Computed properties of HfPt2S6 (P-31m)

This crystal was derived from HfS2 (P-3m1) by replacing 66.7% of the Hf by Pt in an ordered pattern.

Structure relaxed by r2SCAN+D3(BJ) in the program VASP. Also run on that structure: the hybrid HSE06@PBE (GPAW). Relaxed separately: PBE+D3(BJ) (GPAW) and the machine-learned potential SevenNet-0+D3(BJ).

Computing times, on virtual CPUs of a shared server
Method | k-points | One run
r2SCAN+D3(BJ) (VASP) | 4×5×5 | not given
r2SCAN+D3(BJ) (GPAW) | 4×5×5 | 3.3 min on 4 CPUs
PBE+D3(BJ) (GPAW) | 4×5×5 | 76 s on 2 CPUs
SCAN (VASP) | 4×5×5 | not given
HSE06@PBE (GPAW) | 2×3×3 | 69 s on 2 CPUs
SevenNet-0+D3(BJ) | n/a | under 1 s on 1 CPU
One run is the wall time to compute the 9-atom cell from scratch, at fixed geometry with those k-points, plus any analysis of its bands, orbitals and charges, which differs between methods.

The HSE06@PBE k-mesh misses a band edge, which was reached by a step of 0.17 eV along the r2SCAN+D3(BJ) bands. Spin-orbit coupling is left out of the properties listed below, though the crystal holds Pt. The formation energy's elemental references include the S8 molecule.

data_HfPt2S6
_symmetry_space_group_name_H-M 'P-31m'
_symmetry_Int_Tables_number 162
_cell_length_a 6.05
_cell_length_b 6.05
_cell_length_c 5.889
_cell_angle_alpha 90
_cell_angle_beta 90
_cell_angle_gamma 120
loop_
_atom_site_label
_atom_site_fract_x
_atom_site_fract_y
_atom_site_fract_z
S1 0 0.6483 0.2345
Pt1 0.3333 0.6667 0
Hf1 0 0 0

Hf has 6 S at 2.54 Å; Pt has 6 S at 2.40 Å.

At 0 K, SevenNet-0+D3(BJ) finds it unstable against strain.

Method | Band gap (eV) | Formation energy (eV/atom) | Volume per atom (Å³) | Harmonic-mean hole mass (m_e)
r2SCAN+D3(BJ) | 1.25 | −0.887 | 20.74 | 0.70
HSE06@PBE | 1.92 | n/a | n/a | n/a
PBE+D3(BJ) | 0.88 | −0.778 | 20.22 | 0.63
SevenNet-0+D3(BJ) | n/a | −0.812 | 18.36 | n/a

In r2SCAN+D3(BJ) the gap is indirect; the valence edge is mainly S p and Pt d; the conduction edge is mainly Pt d and S p.